Crystal record: CaGa2Al2 (Imm2)

CaGa2Al2 was derived from SrGa2Al2 (Imm2; itself made from EuGa4 by substitution) by replacing Sr by Ca.

Method
We optimised the atoms and lattice with plane-wave PBEsol in GPAW, keeping the symmetry. For comparison we relaxed it with the machine-learned potential MACE-MPA-0.

Computing times, on virtual CPUs of a shared server
Method | k-points | One run
PBEsol (GPAW) | 9×9×9 | 4 min on 2 CPUs
MACE-MPA-0 | n/a | under 1 s on 1 CPU
One run is the wall time to compute the 5-atom cell from scratch, at fixed geometry with those k-points, plus any analysis of its bands, orbitals and charges, which differs between methods.

The density of states is a broadened average over interpolated bands, and can be 20% or more from the value at the Fermi level itself.

Properties
Method | Formation energy (eV/atom) | Volume per atom (Å³) | Bulk modulus (GPa) | Density of states at E_F (states/eV per atom)
PBEsol | −0.285 | 20.32 | n/a | 0.27
MACE-MPA-0 | −0.301 | 20.33 | 48 | n/a

It has no band gap in PBEsol.

Stability
At 0 K, MACE-MPA-0 finds no imaginary vibration in a supercell of 40 atoms.

Structure
Orthorhombic, Imm2 (No. 44), with a = 4.210 Å, b = 4.414 Å, c = 10.932 Å
Al 2a (0, 0, 0.6150), 2b (1/2, 0, 0.2476)
Ga 2b (0, 1/2, 0.2552), 2a (0, 0, 0.3874)
Ca 2a (0, 0, 0.9947)